Relaxed structures: LaGaO3

In LaGaO3, one Ga atom in 8 was replaced by Al or Cd. All runs used one cell of 40 atoms, in which the atoms and the lattice relaxed.

LaGaO3 (Pnma), relaxed in r2SCAN+rVV10:
{"group": "Pnma", "cell": {"a": 5.48, "b": 7.754, "c": 5.51}, "sites": [["Ga", "4a", 0, 0, 0], ["La", "4c", 0.0184, 0.25, 0.4951], ["O", "4c", 0.0075, 0.75, 0.0683], ["O", "8d", 0.2276, 0.5365, 0.7281]]}

Al substituting for Ga in LaGaO3 (Pnma), 1 in 8, relaxed in r2SCAN:
{"group": "P-1", "cell": {"a": 7.77, "b": 7.771, "c": 9.479, "alpha": 113.94, "beta": 113.96, "gamma": 90.32}, "sites": [["Al", "1h", 0.5, 0.5, 0.5], ["Ga", "1b", 0, 0, 0.5], ["Ga", "1f", 0.5, 0, 0.5], ["Ga", "1g", 0, 0.5, 0.5], ["Ga", "2i", 0.2497, 0.7497, 0.0001], ["Ga", "2i", 0.2507, 0.251, 0.0014], ["La", "2i", 0.1315, 0.1364, 0.251], ["La", "2i", 0.1373, 0.6302, 0.2523], ["La", "2i", 0.3664, 0.8679, 0.7498], ["La", "2i", 0.3694, 0.3646, 0.7484], ["O", "2i", 0.0046, 0.768, 0.5375], ["O", "2i", 0.0191, 0.2918, 0.0374], ["O", "2i", 0.0939, 0.1636, 0.7501], ["O", "2i", 0.1604, 0.5934, 0.7495], ["O", "2i", 0.2097, 0.9829, 0.9658], ["O", "2i", 0.2392, 0.4971, 0.4669], ["O", "2i", 0.2692, 0.0042, 0.5376], ["O", "2i", 0.2924, 0.519, 0.0375], ["O", "2i", 0.3375, 0.9047, 0.2506], ["O", "2i", 0.4068, 0.3433, 0.2559], ["O", "2i", 0.4825, 0.2089, 0.9656], ["O", "2i", 0.4979, 0.7281, 0.4666]]}

Al substituting for Ga in LaGaO3 (Pnma), 1 in 8, relaxed in PBEsol:
{"group": "P-1", "cell": {"a": 7.749, "b": 7.75, "c": 9.47, "alpha": 114.0, "beta": 114.02, "gamma": 90.16}, "sites": [["Al", "1h", 0.5, 0.5, 0.5], ["Ga", "1b", 0, 0, 0.5], ["Ga", "1f", 0.5, 0, 0.5], ["Ga", "1g", 0, 0.5, 0.5], ["Ga", "2i", 0.2497, 0.7497, 0.0002], ["Ga", "2i", 0.2508, 0.2511, 0.0014], ["La", "2i", 0.1351, 0.1414, 0.2507], ["La", "2i", 0.1423, 0.6337, 0.2523], ["La", "2i", 0.3614, 0.864, 0.75], ["La", "2i", 0.3657, 0.3593, 0.7483], ["O", "2i", 0.0039, 0.2309, 0.46], ["O", "2i", 0.0205, 0.2989, 0.0398], ["O", "2i", 0.0939, 0.1676, 0.7501], ["O", "2i", 0.1641, 0.5933, 0.7496], ["O", "2i", 0.2026, 0.9817, 0.9634], ["O", "2i", 0.2384, 0.5056, 0.465], ["O", "2i", 0.2703, 0.9956, 0.5401], ["O", "2i", 0.2996, 0.5203, 0.0399], ["O", "2i", 0.3337, 0.9048, 0.2506], ["O", "2i", 0.4069, 0.3402, 0.256], ["O", "2i", 0.4811, 0.2016, 0.963], ["O", "2i", 0.4936, 0.2728, 0.5354]]}

Al substituting for Ga in LaGaO3 (Pnma), 1 in 8, relaxed in r2SCAN+rVV10:
{"group": "P-1", "cell": {"a": 7.749, "b": 7.749, "c": 9.438, "alpha": 113.9, "beta": 113.92, "gamma": 90.41}, "sites": [["Al", "1h", 0.5, 0.5, 0.5], ["Ga", "1b", 0, 0, 0.5], ["Ga", "1f", 0.5, 0, 0.5], ["Ga", "1g", 0, 0.5, 0.5], ["Ga", "2i", 0.2497, 0.7497, 0.0001], ["Ga", "2i", 0.2507, 0.2511, 0.0015], ["La", "2i", 0.1302, 0.1347, 0.2511], ["La", "2i", 0.1356, 0.6291, 0.2524], ["La", "2i", 0.368, 0.8691, 0.7496], ["La", "2i", 0.3705, 0.3663, 0.7483], ["O", "2i", 0.0089, 0.7678, 0.537], ["O", "2i", 0.0188, 0.2902, 0.0368], ["O", "2i", 0.0936, 0.1623, 0.7502], ["O", "2i", 0.1592, 0.5931, 0.7495], ["O", "2i", 0.2114, 0.9832, 0.9663], ["O", "2i", 0.2394, 0.4929, 0.4675], ["O", "2i", 0.2689, 0.0083, 0.537], ["O", "2i", 0.2907, 0.5186, 0.0369], ["O", "2i", 0.3386, 0.905, 0.2505], ["O", "2i", 0.407, 0.3444, 0.2558], ["O", "2i", 0.4828, 0.2106, 0.9662], ["O", "2i", 0.4938, 0.7285, 0.4672]]}

Al substituting for Ga in LaGaO3 (Pnma), 1 in 8, relaxed in HSE06:
{"group": "P-1", "cell": {"a": 7.76, "b": 7.761, "c": 9.485, "alpha": 114.01, "beta": 114.03, "gamma": 90.13}, "sites": [["Al", "1h", 0.5, 0.5, 0.5], ["Ga", "1b", 0, 0, 0.5], ["Ga", "1f", 0.5, 0, 0.5], ["Ga", "1g", 0, 0.5, 0.5], ["Ga", "2i", 0.2497, 0.7498, 0.0002], ["Ga", "2i", 0.2505, 0.251, 0.001], ["La", "2i", 0.1348, 0.1409, 0.2509], ["La", "2i", 0.1416, 0.633, 0.2523], ["La", "2i", 0.3622, 0.8647, 0.7498], ["La", "2i", 0.3665, 0.3605, 0.7483], ["O", "2i", 0.0018, 0.2313, 0.4608], ["O", "2i", 0.0201, 0.297, 0.0391], ["O", "2i", 0.0943, 0.1669, 0.75], ["O", "2i", 0.1634, 0.5939, 0.7495], ["O", "2i", 0.2044, 0.9821, 0.9642], ["O", "2i", 0.2386, 0.5035, 0.4654], ["O", "2i", 0.2699, 0.9978, 0.5392], ["O", "2i", 0.2976, 0.5199, 0.0391], ["O", "2i", 0.3345, 0.9044, 0.2507], ["O", "2i", 0.4066, 0.3406, 0.2559], ["O", "2i", 0.4815, 0.2036, 0.9638], ["O", "2i", 0.4958, 0.2725, 0.5349]]}

Cd substituting for Ga in LaGaO3 (Pnma), 1 in 8, spin-polarized, relaxed in r2SCAN:
{"group": "P-1", "cell": {"a": 7.872, "b": 7.888, "c": 9.61, "alpha": 113.87, "beta": 114.17, "gamma": 90.03}, "sites": [["Cd", "1b", 0, 0, 0.5], ["Ga", "1f", 0.5, 0, 0.5], ["Ga", "1g", 0, 0.5, 0.5], ["Ga", "1h", 0.5, 0.5, 0.5], ["Ga", "2i", 0.2487, 0.7513, 0.0006], ["Ga", "2i", 0.2528, 0.2518, 0.0042], ["La", "2i", 0.1367, 0.6035, 0.2468], ["La", "2i", 0.1454, 0.1182, 0.2507], ["La", "2i", 0.3595, 0.3942, 0.755], ["La", "2i", 0.3672, 0.8935, 0.7528], ["O", "2i", 0.0102, 0.7061, 0.4491], ["O", "2i", 0.0221, 0.2474, 0.0435], ["O", "2i", 0.1017, 0.0805, 0.7674], ["O", "2i", 0.1675, 0.6636, 0.7531], ["O", "2i", 0.2066, 0.4821, 0.9632], ["O", "2i", 0.2362, 0.4441, 0.4651], ["O", "2i", 0.2921, 0.0667, 0.5496], ["O", "2i", 0.2984, 0.0215, 0.0451], ["O", "2i", 0.3242, 0.8469, 0.2479], ["O", "2i", 0.4041, 0.4144, 0.2496], ["O", "2i", 0.4773, 0.7661, 0.5354], ["O", "2i", 0.4827, 0.2579, 0.9637]]}

Cd substituting for Ga in LaGaO3 (Pnma), 1 in 8, spin-polarized, relaxed in PBEsol:
{"group": "P-1", "cell": {"a": 7.854, "b": 7.863, "c": 9.582, "alpha": 113.84, "beta": 114.04, "gamma": 90.29}, "sites": [["Cd", "1b", 0, 0, 0.5], ["Ga", "1f", 0.5, 0, 0.5], ["Ga", "1g", 0, 0.5, 0.5], ["Ga", "1h", 0.5, 0.5, 0.5], ["Ga", "2i", 0.2485, 0.751, 0.0006], ["Ga", "2i", 0.2526, 0.2511, 0.0038], ["La", "2i", 0.1392, 0.5992, 0.2468], ["La", "2i", 0.149, 0.1156, 0.2508], ["La", "2i", 0.3556, 0.3965, 0.7552], ["La", "2i", 0.3649, 0.8972, 0.7525], ["O", "2i", 0.0109, 0.7063, 0.4467], ["O", "2i", 0.0235, 0.2434, 0.0462], ["O", "2i", 0.1023, 0.0751, 0.7679], ["O", "2i", 0.1709, 0.663, 0.7525], ["O", "2i", 0.1995, 0.4806, 0.9605], ["O", "2i", 0.2343, 0.441, 0.4624], ["O", "2i", 0.2937, 0.0698, 0.5533], ["O", "2i", 0.3049, 0.022, 0.0478], ["O", "2i", 0.3202, 0.8458, 0.2481], ["O", "2i", 0.4052, 0.4173, 0.2496], ["O", "2i", 0.477, 0.7673, 0.5379], ["O", "2i", 0.4818, 0.2627, 0.9616]]}

Cd substituting for Ga in LaGaO3 (Pnma), 1 in 8, spin-polarized, relaxed in r2SCAN+rVV10:
{"group": "P-1", "cell": {"a": 7.847, "b": 7.861, "c": 9.565, "alpha": 113.79, "beta": 114.13, "gamma": 90.14}, "sites": [["Cd", "1h", 0.5, 0.5, 0.5], ["Ga", "1b", 0, 0, 0.5], ["Ga", "1f", 0.5, 0, 0.5], ["Ga", "1g", 0, 0.5, 0.5], ["Ga", "2i", 0.2483, 0.7486, 0.9995], ["Ga", "2i", 0.2485, 0.2478, 0.9956], ["La", "2i", 0.1066, 0.6193, 0.2508], ["La", "2i", 0.111, 0.1054, 0.2466], ["La", "2i", 0.3849, 0.3922, 0.7527], ["La", "2i", 0.3938, 0.8931, 0.7548], ["O", "2i", 0.0207, 0.7492, 0.0424], ["O", "2i", 0.057, 0.2657, 0.5346], ["O", "2i", 0.0776, 0.6529, 0.752], ["O", "2i", 0.1544, 0.0867, 0.7502], ["O", "2i", 0.2295, 0.9452, 0.466], ["O", "2i", 0.2456, 0.0175, 0.0362], ["O", "2i", 0.2518, 0.4786, 0.9559], ["O", "2i", 0.2573, 0.5659, 0.5487], ["O", "2i", 0.3339, 0.4181, 0.2334], ["O", "2i", 0.4129, 0.8356, 0.247], ["O", "2i", 0.4398, 0.2064, 0.4493], ["O", "2i", 0.4813, 0.7557, 0.9641]]}

Cd substituting for Ga in LaGaO3 (Pnma), 1 in 8, spin-polarized, relaxed in HSE06:
{"group": "P-1", "cell": {"a": 7.85, "b": 7.921, "c": 9.574, "alpha": 113.72, "beta": 113.93, "gamma": 90.69}, "sites": [["Cd", "1b", 0, 0, 0.5], ["Ga", "1f", 0.5, 0, 0.5], ["Ga", "1g", 0, 0.5, 0.5], ["Ga", "1h", 0.5, 0.5, 0.5], ["Ga", "2i", 0.2494, 0.7521, 0.0017], ["Ga", "2i", 0.2528, 0.2522, 0.0037], ["La", "2i", 0.1404, 0.5985, 0.2479], ["La", "2i", 0.1509, 0.1168, 0.2506], ["La", "2i", 0.3526, 0.3991, 0.7547], ["La", "2i", 0.3639, 0.8967, 0.7527], ["O", "2i", 0.0141, 0.7022, 0.4479], ["O", "2i", 0.0227, 0.2418, 0.0431], ["O", "2i", 0.1005, 0.0753, 0.7644], ["O", "2i", 0.1723, 0.6648, 0.7555], ["O", "2i", 0.2005, 0.4815, 0.9616], ["O", "2i", 0.238, 0.4392, 0.4637], ["O", "2i", 0.2883, 0.0708, 0.5508], ["O", "2i", 0.3037, 0.0223, 0.0453], ["O", "2i", 0.3231, 0.8488, 0.2496], ["O", "2i", 0.4043, 0.4162, 0.2494], ["O", "2i", 0.4755, 0.7693, 0.5366], ["O", "2i", 0.4803, 0.2621, 0.9605]]}
